Relaxed structures: ScGaN2

In ScGaN2, every Sc atom was replaced by Al, Y, Lu or Bi. Each began in the structure of ScGaN2, and the atoms and the lattice relaxed within its symmetry.

LuGaN2 (R-3m), relaxed in PBEsol (VASP):
{"group": "R-3m", "cell": {"a": 3.209, "c": 15.034}, "sites": [["Ga", "3a", 0, 0, 0], ["Lu", "3b", 0, 0, 0.5], ["N", "6c", 0, 0, 0.2554]]}

LuGaN2 (R-3m), held on the lattice of ScGaN2, relaxed in PBEsol (VASP):
{"group": "R-3m", "cell": {"a": 3.109, "c": 14.773}, "sites": [["Ga", "3a", 0, 0, 0], ["Lu", "3b", 0, 0, 0.5], ["N", "6c", 0, 0, 0.2563]]}
